Relaxed structures: TiMoCN

A uniaxial stress strained TiMoCN along [1-100]. Positive strain is tensile. Indices refer to the conventional cell of the ordered crystal (P3m1). The atoms and the rest of the lattice relaxed, so that the only stress is the imposed one.

TiMoCN (P3m1), relaxed in PBE (VASP):
{"group": "P3m1", "cell": {"a": 2.935, "c": 11.054}, "sites": [["C", "1a", 0, 0, 0.3784], ["C", "1c", "2/3", "1/3", 0.626], ["Mo", "1b", "1/3", "2/3", 0.0032], ["Mo", "1b", "1/3", "2/3", 0.7469], ["N", "1a", 0, 0, 0.1266], ["N", "1c", "2/3", "1/3", 0.8708], ["Ti", "1b", "1/3", "2/3", 0.2534], ["Ti", "1b", "1/3", "2/3", 0.4946]]}

TiMoCN (P3m1), -1% uniaxial strain along [1-100], relaxed in PBE (VASP):
{"group": "Cm", "cell": {"a": 5.032, "b": 2.942, "c": 11.07, "beta": 90.06}, "sites": [["C", "2a", 0.1656, 0.5, 0.3783], ["C", "2a", 0.3341, 0, 0.6259], ["Mo", "2a", 0.0001, 0, 0.0032], ["Mo", "2a", 0.0005, 0, 0.7469], ["N", "2a", 0.1655, 0.5, 0.1268], ["N", "2a", 0.3343, 0, 0.8708], ["Ti", "2a", 0.4999, 0.5, 0.2534], ["Ti", "2a", 0.5, 0.5, 0.4947]]}

TiMoCN (P3m1), -0.5% uniaxial strain along [1-100], relaxed in PBE (VASP):
{"group": "Cm", "cell": {"a": 5.058, "b": 2.938, "c": 11.062, "beta": 90.03}, "sites": [["C", "2a", 0.1662, 0.5, 0.3783], ["C", "2a", 0.3337, 0, 0.626], ["Mo", "2a", 0, 0, 0.0032], ["Mo", "2a", 0.0002, 0, 0.7469], ["N", "2a", 0.1661, 0.5, 0.1267], ["N", "2a", 0.3338, 0, 0.8708], ["Ti", "2a", 0, 0, 0.4946], ["Ti", "2a", 0.4999, 0.5, 0.2534]]}

TiMoCN (P3m1), +0.5% uniaxial strain along [1-100], relaxed in PBE (VASP):
{"group": "Cm", "cell": {"a": 5.109, "b": 2.931, "c": 11.045, "beta": 90.03}, "sites": [["C", "2a", 0.167, 0.5, 0.626], ["C", "2a", 0.3329, 0, 0.3784], ["Mo", "2a", 0, 0, 0.0033], ["Mo", "2a", 0.0003, 0, 0.7469], ["N", "2a", 0.1671, 0.5, 0.8708], ["N", "2a", 0.3328, 0, 0.1265], ["Ti", "2a", 0.4999, 0.5, 0.2534], ["Ti", "2a", 0.5, 0.5, 0.4946]]}

TiMoCN (P3m1), +1% uniaxial strain along [1-100], relaxed in PBE (VASP):
{"group": "Cm", "cell": {"a": 5.134, "b": 2.928, "c": 11.037, "beta": 90.05}, "sites": [["C", "2a", 0.1674, 0.5, 0.6261], ["C", "2a", 0.3324, 0, 0.3785], ["Mo", "2a", 0.0005, 0, 0.7469], ["Mo", "2a", 0.5, 0.5, 0.0033], ["N", "2a", 0.1676, 0.5, 0.8709], ["N", "2a", 0.3321, 0, 0.1264], ["Ti", "2a", 0.0001, 0, 0.4946], ["Ti", "2a", 0.4998, 0.5, 0.2533]]}

TiMoCN (P3m1), +1% uniaxial strain along [1-100], other dimensions held, relaxed in PBE (VASP):
{"group": "Cm", "cell": {"a": 5.134, "b": 2.935, "c": 11.054, "beta": 90.0}, "sites": [["C", "2a", 0.1675, 0.5, 0.3738], ["C", "2a", 0.3328, 0, 0.6215], ["Mo", "2a", 0.0005, 0, 0.2531], ["Mo", "2a", 0.4998, 0.5, 0.9968], ["N", "2a", 0.1673, 0.5, 0.1292], ["N", "2a", 0.3321, 0, 0.8737], ["Ti", "2a", 0.0005, 0, 0.5054], ["Ti", "2a", 0.4997, 0.5, 0.7466]]}
